Crystal record: Sr3YAl8 (P3m1)

This crystal was built from Ca3YAl8 (P3m1) by replacing Ca by Sr.

Method
Structure relaxed by r2SCAN in our DFT code. Relaxed separately: PBEsol (our DFT code).

Computing times, on virtual CPUs of a shared AMD EPYC server
Method | k-points | One run
r2SCAN (our DFT code) | 7×7×4 | 72 s on 1 CPU
PBEsol (our DFT code) | 7×7×4 | 32 s on 1 CPU
OFR2 (VASP) | 7×7×4 | not given
r2SCAN+SOC (our DFT code) | 7×7×4 | 2.5 min on 1 CPU
HSE06 (our DFT code) | 7×7×4 | 2 min on 6 CPUs
One run is the wall time to compute the 12-atom cell from scratch, at fixed geometry with those k-points, plus any analysis of its bands, orbitals and charges, which differs between methods.

The resistivity is only the part that phonons cause in a perfect, ordered crystal, by the Boltzmann equation with harmonic phonons and no thermal expansion. In tests, half of 74 compounds measured 1.1 to 2 times r2SCAN's value, or 1.2 to 2.1 times PBEsol's, in part from their defects. A quarter measured more, carbides often several times as much, and a few about a third less than was computed. The mean over directions is the inverse of the mean conductivity, and is near a polycrystal's value.

Structure
data_Sr3YAl8
_symmetry_space_group_name_H-M 'P3m1'
_symmetry_Int_Tables_number 156
_cell_length_a 5.802
_cell_length_b 5.802
_cell_length_c 9.313
_cell_angle_alpha 90
_cell_angle_beta 90
_cell_angle_gamma 120
loop_
_atom_site_label
_atom_site_fract_x
_atom_site_fract_y
_atom_site_fract_z
Al1 0.6667 0.3333 0.4337
Al2 0.6667 0.3333 0.933
Al3 0.0104 0.5052 0.1751
Al4 0.3286 0.1643 0.69
Sr1 0 0 0.0012
Sr2 0 0 0.3657
Sr3 0.3333 0.6667 0.4981
Y1 0.3333 0.6667 0.863

Properties
Formation energy (eV/atom): r2SCAN gives −0.316, PBEsol gives −0.303
Volume per atom (Å³): r2SCAN gives 22.63, PBEsol gives 22.11
Resistivity from phonons at 300 K (mean over directions), in μΩ cm: r2SCAN gives 30.7, PBEsol gives 31.8
Bulk modulus (GPa): PBEsol gives 58

It has no band gap in r2SCAN. It has none in HSE06 either.

Stability
At 0 K, r2SCAN finds no imaginary vibration in a supercell of 96 atoms.